Relaxed structures: In2O3

In In2O3, one In atom in 14 (5-fold site) was replaced by Ge, Ce or Pb. All runs used one cell of 35 atoms, in which the atoms and the lattice relaxed.

In2O3 (R3m), relaxed in r2SCAN+rVV10:
{"group": "R3m", "cell": {"a": 3.5, "c": 18.818}, "sites": [["In", "3a", 0, 0, 0.1896], ["In", "3a", 0, 0, 0.6921], ["O", "3a", 0, 0, 0.0343], ["O", "3a", 0, 0, 0.5788], ["O", "3a", 0, 0, 0.8083]]}

Ge substituting for In (5-fold site) in In2O3 (R3m), 1 in 14, relaxed in r2SCAN:
{"group": "R3", "cell": {"a": 9.225, "c": 18.785}, "sites": [["Ge", "3a", 0, 0, 0.6928], ["In", "3a", 0, 0, 0.1889], ["In", "9b", 0.0461, 0.8096, 0.8575], ["In", "9b", 0.0546, 0.8124, 0.3591], ["In", "9b", 0.1419, 0.4278, 0.1915], ["In", "9b", 0.1451, 0.4241, 0.6928], ["O", "3a", 0, 0, 0.0374], ["O", "3a", 0, 0, 0.5897], ["O", "3a", 0, 0, 0.7994], ["O", "9b", 0.0396, 0.8294, 0.6965], ["O", "9b", 0.0485, 0.8123, 0.4751], ["O", "9b", 0.0513, 0.811, 0.2455], ["O", "9b", 0.1439, 0.4227, 0.8081], ["O", "9b", 0.1453, 0.4239, 0.0322], ["O", "9b", 0.1489, 0.4322, 0.5793]]}

Ge substituting for In (5-fold site) in In2O3 (R3m), 1 in 14, relaxed in PBEsol:
{"group": "R3", "cell": {"a": 9.238, "c": 18.739}, "sites": [["Ge", "3a", 0, 0, 0.6926], ["In", "3a", 0, 0, 0.188], ["In", "9b", 0.0458, 0.8095, 0.8574], ["In", "9b", 0.0549, 0.8128, 0.3588], ["In", "9b", 0.142, 0.4278, 0.1909], ["In", "9b", 0.1449, 0.4245, 0.6926], ["O", "3a", 0, 0, 0.0394], ["O", "3a", 0, 0, 0.589], ["O", "3a", 0, 0, 0.7994], ["O", "9b", 0.04, 0.8286, 0.6964], ["O", "9b", 0.0488, 0.812, 0.4752], ["O", "9b", 0.0513, 0.8114, 0.2451], ["O", "9b", 0.1437, 0.4221, 0.8082], ["O", "9b", 0.1457, 0.4241, 0.0337], ["O", "9b", 0.1488, 0.4328, 0.5792]]}

Ge substituting for In (5-fold site) in In2O3 (R3m), 1 in 14, relaxed in r2SCAN+rVV10:
{"group": "R3", "cell": {"a": 9.205, "c": 18.705}, "sites": [["Ge", "3a", 0, 0, 0.3071], ["In", "3a", 0, 0, 0.8115], ["In", "9b", 0.0474, 0.2387, 0.4753], ["In", "9b", 0.0546, 0.2426, 0.9739], ["In", "9b", 0.1429, 0.7127, 0.8091], ["In", "9b", 0.1458, 0.7213, 0.3076], ["O", "3a", 0, 0, 0.2007], ["O", "3a", 0, 0, 0.4106], ["O", "3a", 0, 0, 0.9616], ["O", "9b", 0.0499, 0.2342, 0.0874], ["O", "9b", 0.0547, 0.2444, 0.8585], ["O", "9b", 0.0548, 0.2429, 0.6341], ["O", "9b", 0.1445, 0.7179, 0.4213], ["O", "9b", 0.1455, 0.7153, 0.1916], ["O", "9b", 0.1625, 0.7061, 0.9703]]}

Ce substituting for In (5-fold site) in In2O3 (R3m), 1 in 14, relaxed in r2SCAN:
{"group": "R3", "cell": {"a": 9.364, "c": 18.981}, "sites": [["Ce", "3a", 0, 0, 0.6901], ["In", "3a", 0, 0, 0.1899], ["In", "9b", 0.0448, 0.8115, 0.359], ["In", "9b", 0.0476, 0.8074, 0.8604], ["In", "9b", 0.1397, 0.4251, 0.1854], ["In", "9b", 0.1419, 0.4328, 0.6925], ["O", "3a", 0, 0, 0.0338], ["O", "3a", 0, 0, 0.5729], ["O", "3a", 0, 0, 0.8096], ["O", "9b", 0.0488, 0.8043, 0.4756], ["O", "9b", 0.0492, 0.8137, 0.2463], ["O", "9b", 0.0503, 0.8019, 0.6946], ["O", "9b", 0.1395, 0.4301, 0.5793], ["O", "9b", 0.1422, 0.4297, 0.0404], ["O", "9b", 0.1461, 0.4275, 0.8081]]}

Ce substituting for In (5-fold site) in In2O3 (R3m), 1 in 14, relaxed in PBEsol:
{"group": "R3", "cell": {"a": 9.372, "c": 18.91}, "sites": [["Ce", "3a", 0, 0, 0.6899], ["In", "3a", 0, 0, 0.189], ["In", "9b", 0.0448, 0.8117, 0.3586], ["In", "9b", 0.0473, 0.8074, 0.8605], ["In", "9b", 0.1397, 0.4252, 0.1847], ["In", "9b", 0.1423, 0.4326, 0.6924], ["O", "3a", 0, 0, 0.0369], ["O", "3a", 0, 0, 0.573], ["O", "3a", 0, 0, 0.8087], ["O", "9b", 0.0491, 0.8041, 0.4757], ["O", "9b", 0.0496, 0.8028, 0.6939], ["O", "9b", 0.0498, 0.8145, 0.2458], ["O", "9b", 0.1406, 0.4312, 0.5792], ["O", "9b", 0.142, 0.4294, 0.0421], ["O", "9b", 0.1461, 0.426, 0.8083]]}

Ce substituting for In (5-fold site) in In2O3 (R3m), 1 in 14, relaxed in r2SCAN+rVV10:
{"group": "R3", "cell": {"a": 9.344, "c": 18.886}, "sites": [["Ce", "3a", 0, 0, 0.6897], ["In", "3a", 0, 0, 0.1896], ["In", "9b", 0.0452, 0.8117, 0.3589], ["In", "9b", 0.0475, 0.8075, 0.8605], ["In", "9b", 0.1397, 0.425, 0.1849], ["In", "9b", 0.1416, 0.4328, 0.6925], ["O", "3a", 0, 0, 0.0344], ["O", "3a", 0, 0, 0.5722], ["O", "3a", 0, 0, 0.8095], ["O", "9b", 0.0492, 0.8038, 0.4757], ["O", "9b", 0.0497, 0.8144, 0.2462], ["O", "9b", 0.0505, 0.802, 0.6942], ["O", "9b", 0.1392, 0.4302, 0.5793], ["O", "9b", 0.1427, 0.4298, 0.0417], ["O", "9b", 0.1466, 0.4272, 0.8081]]}

Pb substituting for In (5-fold site) in In2O3 (R3m), 1 in 14, relaxed in r2SCAN:
{"group": "R3", "cell": {"a": 9.336, "c": 18.944}, "sites": [["In", "3a", 0, 0, 0.8104], ["In", "9b", 0.0431, 0.2351, 0.9748], ["In", "9b", 0.0481, 0.241, 0.4795], ["In", "9b", 0.141, 0.7144, 0.8085], ["In", "9b", 0.1446, 0.7144, 0.3078], ["O", "3a", 0, 0, 0.1913], ["O", "3a", 0, 0, 0.4245], ["O", "3a", 0, 0, 0.9664], ["O", "9b", 0.0448, 0.2369, 0.0879], ["O", "9b", 0.0477, 0.237, 0.6295], ["O", "9b", 0.0493, 0.2378, 0.8585], ["O", "9b", 0.1386, 0.717, 0.9673], ["O", "9b", 0.1411, 0.7152, 0.1912], ["O", "9b", 0.1448, 0.7154, 0.4207], ["Pb", "3a", 0, 0, 0.3093]]}

Pb substituting for In (5-fold site) in In2O3 (R3m), 1 in 14, relaxed in PBEsol:
{"group": "R3", "cell": {"a": 9.348, "c": 18.877}, "sites": [["In", "3a", 0, 0, 0.1888], ["In", "9b", 0.0477, 0.8077, 0.8577], ["In", "9b", 0.0478, 0.8115, 0.3585], ["In", "9b", 0.1403, 0.4255, 0.1864], ["In", "9b", 0.1414, 0.4316, 0.6915], ["O", "3a", 0, 0, 0.0353], ["O", "3a", 0, 0, 0.5752], ["O", "3a", 0, 0, 0.8084], ["O", "9b", 0.0485, 0.8078, 0.4755], ["O", "9b", 0.049, 0.8117, 0.2455], ["O", "9b", 0.0501, 0.8056, 0.7005], ["O", "9b", 0.1415, 0.4301, 0.5784], ["O", "9b", 0.144, 0.4295, 0.0388], ["O", "9b", 0.145, 0.4285, 0.8082], ["Pb", "3a", 0, 0, 0.6904]]}

Pb substituting for In (5-fold site) in In2O3 (R3m), 1 in 14, relaxed in r2SCAN+rVV10:
{"group": "R3", "cell": {"a": 9.317, "c": 18.847}, "sites": [["In", "3a", 0, 0, 0.8107], ["In", "9b", 0.043, 0.2351, 0.9748], ["In", "9b", 0.0482, 0.2411, 0.4799], ["In", "9b", 0.1411, 0.7144, 0.8087], ["In", "9b", 0.1447, 0.7146, 0.3079], ["O", "3a", 0, 0, 0.1915], ["O", "3a", 0, 0, 0.4249], ["O", "3a", 0, 0, 0.9658], ["O", "9b", 0.0446, 0.2369, 0.088], ["O", "9b", 0.0479, 0.237, 0.6285], ["O", "9b", 0.0497, 0.2379, 0.8585], ["O", "9b", 0.1389, 0.717, 0.967], ["O", "9b", 0.1408, 0.7153, 0.1911], ["O", "9b", 0.1451, 0.7157, 0.4209], ["Pb", "3a", 0, 0, 0.3096]]}
